Crystal record: Nb3S3SeTe2 (Cm)

Nb3S3SeTe2 was built from Mo3S3SeTe2 (Cm; itself made from MoS2 by substitution) by replacing Mo by Nb.

The geometry is from r2SCAN+D3(BJ) (our DFT code, 500 eV cutoff) under symmetry constraints. Single-point runs followed with the hybrid HSE06+D3(BJ) (our DFT code). Values from rVV10 (our DFT code) follow a separate relaxation.

Computing times, on virtual CPUs of a shared AMD EPYC server
Method | k-points | One run
r2SCAN+D3(BJ) (our DFT code) | 6×6×5 | 2.2 min on 1 CPU
r2SCAN+D3(BJ) (VASP) | 6×6×5 | not given
rVV10 (our DFT code) | 6×6×5 | 80 s on 1 CPU
r2SCAN (our DFT code) | 6×6×5 | 1.9 min on 2 CPUs
TASK (VASP) | 6×6×5 | not given
HSE06+D3(BJ) (our DFT code) | 6×6×5 | 2.8 min on 6 CPUs
PBEsol+DMFT (w2dynamics) | 6×6×6 | not given
One run is the wall time to compute the 9-atom cell from scratch, at fixed geometry with those k-points, plus any analysis of its bands, orbitals and charges, which differs between methods. DMFT's k-points and times are for primitive cells, which can have fewer atoms, and one run covers its bands and all the iterations of its loop.

The formation energy's elemental references include the S8 molecule. HSE06+D3(BJ) tends to make a metal's bands too wide and its moments too large, so a GGA is often nearer to measurement. The density of states is a broadened average over interpolated bands, and can be 20% or more from the value at the Fermi level itself.

Monoclinic, Cm (No. 8), with a = 5.970 Å, b = 10.332 Å, c = 6.821 Å, β = 104.2°
S 4b (0.065, 0.3332, 0.230), 2a (0.941, 0, 0.790)
Se 2a (0.074, 0, 0.274)
Nb 4b (0.170, 0.1648, 0.015), 2a (0.672, 0, 0.012)
Te 4b (0.420, 0.1680, 0.714)

Formation energy (eV/atom): r2SCAN+D3(BJ) gives −0.976, rVV10 gives −0.842
Volume per atom (Å³): r2SCAN+D3(BJ) gives 22.65, rVV10 gives 23.42
Density of states at E_F (states/eV per atom): r2SCAN+D3(BJ) gives 0.83, HSE06+D3(BJ) gives 0.65, rVV10 gives 0.92

It has no band gap in r2SCAN+D3(BJ), and the states at the Fermi level are mainly Nb d. It has none in HSE06+D3(BJ) either. Dynamical mean-field theory (PBEsol+DMFT in w2dynamics; U = 3 eV and J = 0.48 eV on Nb d; a static U of 3 eV on S p and 3 eV on Se p and 2 eV on Te p) describes the paramagnet at 600 K. Such results depend on U and J, and some true Mott insulators stay metals. The paramagnet is a Fermi liquid. It has a mass enhancement of 1.1 and no large unscreened d moment.